Relaxed structures: Hg2SeTe

Films of Hg2SeTe with (100) faces were cut to different thicknesses. Each has the bulk's composition, and bare surfaces. Indices refer to the conventional cell of the ordered crystal (P-4m2). On the cubic axes of the simpler crystal in which Se and Te aren't told apart, (100) is of the type {110}. The in-plane lattice was held at the bulk's, and all atoms relaxed.

Hg2SeTe (P-4m2), relaxed in r2SCAN:
{"group": "P-4m2", "cell": {"a": 4.527, "c": 12.665}, "sites": [["Hg", "1a", 0, 0, 0], ["Hg", "1d", 0, 0, 0.5], ["Hg", "2f", 0.5, 0.5, 0.2674], ["Se", "2g", 0, 0.5, 0.3843], ["Te", "2g", 0, 0.5, 0.8661]]}

Hg2SeTe (P-4m2), relaxed in PBEsol:
{"group": "P-4m2", "cell": {"a": 4.486, "c": 12.559}, "sites": [["Hg", "1a", 0, 0, 0], ["Hg", "1d", 0, 0, 0.5], ["Hg", "2f", 0.5, 0.5, 0.2671], ["Se", "2g", 0, 0.5, 0.384], ["Te", "2g", 0, 0.5, 0.8664]]}

The (100) surface of Hg2SeTe (P-4m2), 6.7 Å film, relaxed in r2SCAN:
12
Lattice="4.5271 0 0 0 12.6662 0 0 0 17.4858" pbc="T T F"
Te 0 10.982 6.243
Se 0 4.852 6.362
Hg 2.264 3.625 6.957
Hg 2.264 9.59 7.01
Te 2.264 1.464 8.743
Hg 0 6.02 8.743
Se 2.264 7.612 8.743
Hg 0 12.306 8.743
Hg 2.264 3.625 10.529
Hg 2.264 9.59 10.476
Se 0 4.852 11.124
Te 0 10.982 11.242

The (100) surface of Hg2SeTe (P-4m2), 6.7 Å film, relaxed in PBEsol:
12
Lattice="4.4857 0 0 0 12.5595 0 0 0 17.4858" pbc="T T F"
Te 0 10.894 6.267
Se 0 4.807 6.38
Hg 2.243 3.59 6.977
Hg 2.243 9.512 7.033
Te 2.243 1.44 8.743
Hg 0 5.978 8.743
Se 2.243 7.539 8.743
Hg 0 12.219 8.743
Hg 2.243 3.59 10.509
Hg 2.243 9.512 10.453
Se 0 4.807 11.106
Te 0 10.894 11.218

The (100) surface of Hg2SeTe (P-4m2), 11.2 Å film, relaxed in r2SCAN:
20
Lattice="4.5271 0 0 0 12.6662 0 0 0 21.9715" pbc="T T F"
Te 0 10.851 6.192
Se 0 5.014 6.366
Hg 2.264 3.816 6.965
Hg 2.264 9.56 7.137
Hg 0 12.493 8.449
Te 2.264 1.567 8.616
Hg 0 6.164 8.76
Se 2.264 7.666 8.917
Hg 2.264 3.108 10.986
Se 0 4.647 10.986
Hg 2.264 9.405 10.986
Te 0 11.079 10.986
Se 2.264 7.666 13.054
Hg 0 6.164 13.212
Te 2.264 1.567 13.355
Hg 0 12.493 13.523
Hg 2.264 9.56 14.835
Hg 2.264 3.816 15.007
Se 0 5.014 15.605
Te 0 10.851 15.779

The (100) surface of Hg2SeTe (P-4m2), 11.2 Å film, relaxed in PBEsol:
20
Lattice="4.4857 0 0 0 12.5595 0 0 0 21.9715" pbc="T T F"
Te 0 10.776 6.24
Se 0 4.954 6.398
Hg 2.243 3.761 6.999
Hg 2.243 9.49 7.172
Hg 0 12.395 8.493
Te 2.243 1.546 8.656
Hg 0 6.116 8.765
Se 2.243 7.598 8.931
Hg 2.243 3.111 10.986
Se 0 4.622 10.986
Hg 2.243 9.315 10.986
Te 0 10.977 10.986
Se 2.243 7.598 13.041
Hg 0 6.116 13.206
Te 2.243 1.546 13.315
Hg 0 12.395 13.479
Hg 2.243 9.49 14.8
Hg 2.243 3.761 14.972
Se 0 4.954 15.573
Te 0 10.776 15.732

The (100) surface of Hg2SeTe (P-4m2), 15.7 Å film, relaxed in r2SCAN:
28
Lattice="4.5271 0 0 0 12.6662 0 0 0 26.4573" pbc="T T F"
Te 0 10.844 6.159
Se 0 5.002 6.331
Hg 2.264 3.809 6.95
Hg 2.264 9.584 7.158
Hg 0 12.55 8.359
Te 2.264 1.592 8.637
Hg 0 6.247 8.665
Se 2.264 7.7 8.947
Te 0 11.008 10.877
Hg 2.264 3.264 10.966
Se 0 4.759 10.95
Hg 2.264 9.353 11.141
Te 2.264 1.608 13.229
Hg 0 6.194 13.229
Se 2.264 7.7 13.229
Hg 0 12.57 13.229
Hg 2.264 9.353 15.316
Hg 2.264 3.264 15.491
Se 0 4.759 15.507
Te 0 11.008 15.58
Se 2.264 7.7 17.51
Te 2.264 1.592 17.82
Hg 0 6.247 17.792
Hg 0 12.55 18.098
Hg 2.264 9.584 19.3
Hg 2.264 3.809 19.507
Se 0 5.002 20.126
Te 0 10.844 20.299

The (100) surface of Hg2SeTe (P-4m2), 15.7 Å film, relaxed in PBEsol:
28
Lattice="4.4857 0 0 0 12.5595 0 0 0 26.4573" pbc="T T F"
Te 0 10.774 6.225
Se 0 4.948 6.388
Hg 2.243 3.756 7.001
Hg 2.243 9.512 7.2
Hg 0 12.431 8.445
Te 2.243 1.568 8.687
Hg 0 6.181 8.71
Se 2.243 7.631 8.972
Te 0 10.917 10.91
Hg 2.243 3.242 10.972
Se 0 4.723 10.977
Hg 2.243 9.265 11.128
Te 2.243 1.608 13.229
Hg 0 6.17 13.229
Se 2.243 7.654 13.229
Hg 0 12.489 13.229
Hg 2.243 9.265 15.329
Hg 2.243 3.242 15.486
Se 0 4.723 15.48
Te 0 10.917 15.547
Se 2.243 7.631 17.486
Hg 0 6.181 17.748
Te 2.243 1.568 17.771
Hg 0 12.431 18.012
Hg 2.243 9.512 19.257
Hg 2.243 3.756 19.457
Se 0 4.948 20.069
Te 0 10.774 20.232

The (100) surface of Hg2SeTe (P-4m2), 20.2 Å film, relaxed in r2SCAN:
36
Lattice="4.5271 0 0 0 12.6662 0 0 0 30.9431" pbc="T T F"
Te 0 10.816 6.135
Se 0 5.026 6.317
Hg 2.264 3.833 6.938
Hg 2.264 9.575 7.167
Hg 0 12.575 8.288
Te 2.264 1.604 8.61
Hg 0 6.281 8.646
Se 2.264 7.717 8.979
Te 0 11.026 10.827
Se 0 4.747 10.914
Hg 2.264 3.246 10.97
Hg 2.264 9.391 11.192
Hg 0 6.238 13.131
Hg 0 12.597 13.157
Te 2.264 1.633 13.25
Se 2.264 7.723 13.253
Hg 2.264 3.393 15.472
Se 0 4.858 15.472
Hg 2.264 9.254 15.472
Te 0 10.938 15.472
Te 2.264 1.633 17.693
Se 2.264 7.723 17.69
Hg 0 6.238 17.812
Hg 0 12.597 17.786
Hg 2.264 9.391 19.751
Hg 2.264 3.246 19.973
Se 0 4.747 20.029
Te 0 11.026 20.116
Se 2.264 7.717 21.964
Te 2.264 1.604 22.333
Hg 0 6.281 22.297
Hg 0 12.575 22.656
Hg 2.264 9.575 23.776
Hg 2.264 3.833 24.005
Se 0 5.026 24.626
Te 0 10.816 24.808

The (100) surface of Hg2SeTe (P-4m2), 20.2 Å film, relaxed in PBEsol:
36
Lattice="4.4857 0 0 0 12.5595 0 0 0 30.9431" pbc="T T F"
Te 0 10.75 6.218
Se 0 4.97 6.392
Hg 2.243 3.771 7.003
Hg 2.243 9.501 7.222
Hg 0 12.441 8.408
Te 2.243 1.574 8.679
Hg 0 6.2 8.709
Se 2.243 7.644 9.015
Te 0 10.937 10.889
Hg 2.243 3.232 10.98
Se 0 4.718 10.969
Hg 2.243 9.289 11.177
Hg 0 6.206 13.171
Hg 0 12.512 13.192
Te 2.243 1.634 13.258
Se 2.243 7.679 13.268
Hg 2.243 3.358 15.472
Se 0 4.815 15.472
Hg 2.243 9.183 15.472
Te 0 10.863 15.472
Te 2.243 1.634 17.685
Se 2.243 7.679 17.675
Hg 0 6.206 17.772
Hg 0 12.512 17.751
Hg 2.243 9.289 19.766
Hg 2.243 3.232 19.963
Se 0 4.718 19.974
Te 0 10.937 20.054
Se 2.243 7.644 21.928
Hg 0 6.2 22.234
Te 2.243 1.574 22.264
Hg 0 12.441 22.535
Hg 2.243 9.501 23.721
Hg 2.243 3.771 23.94
Se 0 4.97 24.551
Te 0 10.75 24.725
